Computed properties of Ag2Cu5 (C2/c)

Ag2Cu5 was built from Pd2Cu5 (C2/c) by replacing Pd by Ag.

Structure relaxed by r2SCAN in the program VASP. Relaxed separately: the machine-learned potential SevenNet-l3i5.

Computing times, on virtual CPUs of a shared Intel Xeon server
Method | k-points | One run
r2SCAN (VASP) | 8×8×5 | not given
r2SCAN (GPAW) | 8×8×5 | 13 min on 8 CPUs
SevenNet-l3i5 | n/a | 1 s on 1 CPU
One run is the wall time to compute the 14-atom cell from scratch, at fixed geometry with those k-points, plus any analysis of its bands, orbitals and charges, which differs between methods.

The density of states is a broadened average over interpolated bands, and can be 20% or more from the value at the Fermi level itself.

The crystal is monoclinic (C2/c). Its primitive cell in extended XYZ format, in Å:
14
Lattice="5.9713 -2.2784 -0.0314 5.9713 2.2784 -0.0314 -0.3539 0 6.808" pbc="T T T"
Cu 5.706 0.74 5.075
Cu 5.883 -0.74 1.671
Cu 7.448 -0.745 6.531
Cu 4.141 0.745 0.214
Cu 3.964 -0.745 3.618
Cu 7.625 0.745 3.127
Cu 2.445 0.807 2.138
Cu 9.143 -0.807 4.608
Cu 9.32 0.807 1.204
Cu 2.268 -0.807 5.542
Ag 6.669 -1.497 4.085
Ag 4.92 1.497 2.66
Ag 4.743 -1.497 6.064
Ag 6.846 1.497 0.681

Property | r2SCAN | SevenNet-l3i5
Formation energy (eV/atom) | 0.106 | 0.081
Volume per atom (Å³) | 13.23 | 13.64
Bulk modulus (GPa) | n/a | 127
Density of states within 0.4 eV of E_F (states/eV per atom) | 0.29 | n/a

It has no band gap in r2SCAN.

At 0 K, SevenNet-l3i5 finds no imaginary vibration at the zone centre. In r2SCAN it is unstable against its elements.